Relaxed structures: AgGaSSe

In AgGaSSe, every S atom was replaced by O or Te. Each began in the structure of AgGaSSe, and the atoms and the lattice relaxed within its symmetry.

AgGaSSe (Pm), relaxed in PBEsol (VASP) (doubtful):
{"group": "Pm", "cell": {"a": 3.856, "b": 3.771, "c": 10.335, "beta": 90.22}, "sites": [["Ag", "1b", 0.2579, 0.5, 0.3698], ["Ag", "1b", 0.2657, 0.5, 0.8816], ["Ga", "1a", 0.6656, 0, 0.1328], ["Ga", "1a", 0.7443, 0, 0.613], ["S", "1a", 0.7699, 0, 0.3644], ["S", "1b", 0.2746, 0.5, 0.1278], ["Se", "1a", 0.7701, 0, 0.8865], ["Se", "1b", 0.2518, 0.5, 0.6241]]}
